Orthorhombic Mn4ZnGa3Ge4 from first principles

This crystal was modelled from MnGaGe (I4/mmm) by replacing 25% of the Ga by Zn in an ordered pattern.

Method
r2SCAN: meta-GGA DFT, gave the structure
PBEsol: plane-wave DFT, relaxed for itself
MACE-MPA-0: machine-learned potential, relaxed for itself

Computing times, on virtual CPUs of a shared AMD EPYC server
Method | k-points | One run
r2SCAN | 6×6×6 | 2.9 min on 2 CPUs
PBEsol | 6×6×6 | 2.7 min on 1 CPU
MACE-MPA-0 | n/a | under 1 s on 1 CPU
PBEsol+DMFT (w2dynamics) | 6×6×6 | not given
One run is the wall time to compute the 12-atom cell from scratch, at fixed geometry with those k-points, plus any analysis of its bands, orbitals and charges, which differs between methods. DMFT's k-points and times are for primitive cells, which can have fewer atoms, and one run covers its bands and all the iterations of its loop.

r2SCAN tends to overstate a metal's moments. The formation energy's elemental references include antiferromagnetic fcc Mn. The density of states is a broadened average over interpolated bands, and can be 20% or more from the value at the Fermi level itself. The spins were started parallel, and another order may lie lower.

Structure
The crystal is orthorhombic, Amm2 (No. 38), with a = 5.692 Å, b = 5.687 Å, c = 11.785 Å. Its sites are Mn 8f (0.251, 0.250, 0.4999); Zn 2b (1/2, 0, 0.3503); Ga 2a (0, 0, 0.8540), 2a (0, 0, 0.1477), 2b (1/2, 0, 0.6463); Ge 2b (1/2, 0, 0.1421), 2a (0, 0, 0.6426), 2a (0, 0, 0.3592), 2b (1/2, 0, 0.8582).

Properties
Property | Method and value
Formation energy (eV/atom) | r2SCAN gives −0.110, PBEsol gives −0.141, MACE-MPA-0 gives −0.129
Spin moment per atom (μB) | r2SCAN gives 1.05, PBEsol gives 0.61
Volume per atom (Å³) | r2SCAN gives 15.89, PBEsol gives 14.37, MACE-MPA-0 gives 14.97
Bulk modulus (GPa) | PBEsol gives 133, MACE-MPA-0 gives 89
Density of states within 0.4 eV of E_F (states/eV per atom) | r2SCAN gives 0.46, PBEsol gives 0.48

It has no band gap in r2SCAN. Dynamical mean-field theory (PBEsol+DMFT in w2dynamics; U = 6 eV and J = 0.76 eV on Mn d) describes the paramagnet at 600 K. Such results depend on U and J. The paramagnet is a bad metal, in which d electrons of Mn scatter too strongly to form quasiparticles, so it has no mass enhancement. It has unscreened d moments of up to 2.5 μB.

Stability
At 0 K, r2SCAN finds no imaginary vibration at the zone centre.